Cubic Ta6AlSi from first principles

Ta6AlSi was built from Mo6AlSi (Pm-3) by replacing Mo by Ta.

How was it computed?
VASP relaxed the cell in PBE, with PBE PAW potentials (Al, Si, Ta_pv), a 500 eV cutoff, Gaussian smearing of 0.1 eV. A copy was also relaxed with the machine-learned potential SevenNet-l3i5.

Computing times, on virtual CPUs of a shared server
Method | k-points | One run
PBE (VASP) | 8×8×8 | 2.2 min on 1 CPU
r2SCAN (VASP) | 8×8×8 | 1.8 min on 4 CPUs
SevenNet-l3i5 | n/a | under 1 s on 1 CPU
One run is the wall time to compute the 8-atom cell from scratch, at fixed geometry with those k-points, plus any analysis of its bands, orbitals and charges, which differs between methods.

The density of states is a broadened average over interpolated bands, and can be 20% or more from the value at the Fermi level itself.

Where are the atoms?
The crystal is cubic, Pm-3 (No. 200), with a = 5.165 Å. Its sites are Al 1b (1/2, 1/2, 1/2); Si 1a (0, 0, 0); Ta 6g (0, 0.249, 1/2).

What does the calculation predict?
Property | PBE | SevenNet-l3i5
Formation energy (eV/atom) | −0.180 | −0.199
Volume per atom (Å³) | 17.23 | 17.16
Bulk modulus (GPa) | n/a | 176
Density of states at E_F (states/eV per atom) | 1.27 | n/a

It has no band gap in PBE, and the states at the Fermi level are mainly Ta d.

What is known of its stability?
At 0 K, SevenNet-l3i5 finds no imaginary vibration in a supercell of 64 atoms.